Sn2WMoSe8 (P3m1)

Sn2WMoSe8 was modelled from Sn2WMoS8 (P3m1; itself made from MoS2 by substitution) by replacing S by Se.

How was it computed?
The geometry is from r2SCAN+rVV10 (our DFT code, 500 eV cutoff) under symmetry constraints. Single-point runs followed with LDA (GPAW). Values from rVV10 (our DFT code) follow a separate relaxation.

Computing times, on virtual CPUs of a shared AMD EPYC server
Method | k-points | One run
r2SCAN+rVV10 (our DFT code) | 10×10×1 | 71 s on 1 CPU
rVV10 (our DFT code) | 10×10×1 | 44 s on 1 CPU
LDA (GPAW) | 10×10×1 | not given
r2SCAN+SOC (our DFT code) | 10×10×1 | 74 s on 2 CPUs
v2-sregTM (VASP) | 10×10×1 | not given
HSEsol (our DFT code) | 6×6×1 | 86 s on 2 CPUs
HSE06 (VASP) | 6×6×1 | not given
PBEsol+DMFT (w2dynamics) | 12×12×2 | not given
One run is the wall time to compute the 12-atom cell from scratch, at fixed geometry with those k-points, plus any analysis of its bands, orbitals and charges, which differs between methods. DMFT's k-points and times are for primitive cells, which can have fewer atoms, and one run covers its bands and all the iterations of its loop.

The density of states is a broadened average over interpolated bands, and can be 20% or more from the value at the Fermi level itself.

Where are the atoms?
The crystal is trigonal (P3m1). Its primitive cell in fractional coordinates:
a, b, c = 3.525, 3.525, 25.664 Å; α, β, γ = 90°, 90°, 120°
Se 0 0 0.3076
Se 0.6667 0.3333 0.1856
Se 0 0 0.4443
Se 0.6667 0.3333 0.0615
Se 0 0 0.8137
Se 0.6667 0.3333 0.6932
Se 0 0 0.9376
Se 0.6667 0.3333 0.5566
Mo 0.6667 0.3333 0.8757
Sn 0.6667 0.3333 0.3758
Sn 0 0 0.625
W 0 0 0.1235

What is known of its stability?
At 0 K, r2SCAN+rVV10 finds it unstable, with imaginary vibration at the zone centre (down to 29i cm⁻¹).

What does the calculation predict?
Formation energy (eV/atom): r2SCAN+rVV10 gives −0.311, rVV10 gives −0.193
Volume per atom (Å³): r2SCAN+rVV10 gives 23.01, rVV10 gives 23.82
Density of states within 0.4 eV of E_F (states/eV per atom): r2SCAN+rVV10 gives 0.19, rVV10 gives 0.31, LDA gives 0.26
Highest phonon at Γ (cm⁻¹): r2SCAN+rVV10 gives 324, rVV10 gives 297

It has no band gap in r2SCAN+rVV10, and the states at the Fermi level are mainly Se p. Dynamical mean-field theory (PBEsol+DMFT in w2dynamics; U = 3.2 eV and J = 0.53 eV on Mo d; a static U of 3 eV on Se p) describes the paramagnet at 600 K. Such results depend on U and J, and some true Mott insulators stay metals. The paramagnet is a Fermi liquid. It has a mass enhancement of 1.0 and no large unscreened d moment.